Relaxed structures: Cr2Te3

A uniaxial stress strained Cr2Te3 along [0001]. Positive strain is tensile. The atoms and the rest of the lattice relaxed, so that the only stress is the imposed one.

Cr2Te3 (R-3), spin-polarized, relaxed in LDA (VASP):
{"group": "R-3", "cell": {"a": 6.641, "c": 17.103}, "sites": [["Cr", "3a", 0, 0, 0], ["Cr", "3b", 0, 0, 0.5], ["Cr", "6c", 0, 0, 0.3381], ["Te", "18f", 0.0032, 0.344, 0.4186]]}

Cr2Te3 (R-3), +1.2% uniaxial strain along [0001], spin-polarized, relaxed in LDA (VASP):
{"group": "R-3", "cell": {"a": 6.617, "c": 17.31}, "sites": [["Cr", "3a", 0, 0, 0], ["Cr", "3b", 0, 0, 0.5], ["Cr", "6c", 0, 0, 0.3379], ["Te", "18f", 0.0032, 0.6596, 0.4184]]}

Cr2Te3 (R-3), +2.4% uniaxial strain along [0001], spin-polarized, relaxed in LDA (VASP):
{"group": "R-3", "cell": {"a": 6.593, "c": 17.515}, "sites": [["Cr", "3a", 0, 0, 0], ["Cr", "3b", 0, 0, 0.5], ["Cr", "6c", 0, 0, 0.3376], ["Te", "18f", 0.0031, 0.66, 0.4183]]}

Cr2Te3 (R-3), +3.6% uniaxial strain along [0001], spin-polarized, relaxed in LDA (VASP):
{"group": "R-3", "cell": {"a": 6.57, "c": 17.72}, "sites": [["Cr", "3a", 0, 0, 0], ["Cr", "3b", 0, 0, 0.5], ["Cr", "6c", 0, 0, 0.3373], ["Te", "18f", 0.0031, 0.3426, 0.4181]]}

Cr2Te3 (R-3), +3.6% uniaxial strain along [0001], other dimensions held, spin-polarized, relaxed in LDA (VASP):
{"group": "R-3", "cell": {"a": 6.639, "c": 17.72}, "sites": [["Cr", "3a", 0, 0, 0], ["Cr", "3b", 0, 0, 0.5], ["Cr", "6c", 0, 0, 0.3369], ["Te", "18f", 0.0025, 0.6618, 0.4174]]}
